Relaxed structures: GeSi3O8

In GeSi3O8, every Ge atom was replaced by Zr or Sn. Each began in the structure of GeSi3O8, and the atoms and the lattice relaxed within its symmetry.

SnSi3O8 (C2/m), held on the lattice of GeSi3O8, relaxed in PBE (VASP):
{"group": "C2/m", "cell": {"a": 8.575, "b": 5.499, "c": 4.299, "beta": 90.49}, "sites": [["O", "4i", 0.1535, 0, 0.1525], ["O", "4i", 0.1575, 0.5, 0.2109], ["O", "8j", 0.1034, 0.2786, 0.7066], ["Si", "2d", 0, 0.5, 0.5], ["Si", "4e", 0.25, 0.25, 0], ["Sn", "2c", 0, 0, 0.5]]}
